Crystal record: NaBiSe2 (P3m1)

NaBiSe2 was built from CuBiTe2 (P3m1; itself made from CdTe by substitution) by replacing Cu by Na, then replacing Te by Se.

Method
GPAW relaxed the cell in PBE, with GPAW's PBE PAW data sets, plane waves to 500 eV, Gaussian smearing of 0.02 eV. That geometry also served for G0W0@LDA (ABINIT). A copy was also relaxed with the machine-learned potential PET-MAD-S 1.6+D3(BJ).

Computing times, on virtual CPUs of a shared server
Method | k-points | One run
PBE (GPAW) | 6×6×4 | 35 s on 2 CPUs
r2SCAN (VASP) | 6×6×4 | not given
HSE06 (VASP) | 3×3×2 | not given
G0W0@LDA (ABINIT) | 3×3×2 | not given
PET-MAD-S 1.6+D3(BJ) | n/a | under 1 s on 1 CPU
One run is the wall time to compute the 4-atom cell from scratch, at fixed geometry with those k-points, plus any analysis of its bands, orbitals and charges, which differs between methods.

A machine-learned potential finds that this structure, once disturbed, distorts and gains at least 68 meV per atom. The G0W0@LDA gap is rough, as its k-mesh is coarse. Spin-orbit coupling is left out of the properties listed below, though the crystal holds Bi.

Structure
{"space_group": "P3m1 (No. 156)", "abc_angstrom": [5.012, 5.012, 6.322], "angles": [90, 90, 120], "sites": [["Na", "1b", 0.3333, 0.6667, 0.9337], ["Se", "1b", 0.3333, 0.6667, 0.4199], ["Se", "1c", 0.6667, 0.3333, 0.905], ["Bi", "1c", 0.6667, 0.3333, 0.4914]]}

Properties
Band gap (eV): PBE gives 1.29, G0W0@LDA gives 1.63
Formation energy (eV/atom): PBE gives −0.612, PET-MAD-S 1.6+D3(BJ) gives −0.675
Volume per atom (Å³): PBE gives 34.38, PET-MAD-S 1.6+D3(BJ) gives 32.67
Harmonic-mean electron mass (m_e): PBE gives 0.551

In PBE the gap is direct; the valence edge is mainly Se p; the conduction edge is mainly Bi p. Local-orbital PBE+D4 in the program CP2K has no result, as it failed a test of convergence.

Stability
At 0 K, PBE finds no imaginary vibration at the zone centre, though PET-MAD-S 1.6+D3(BJ) finds it unstable against strain.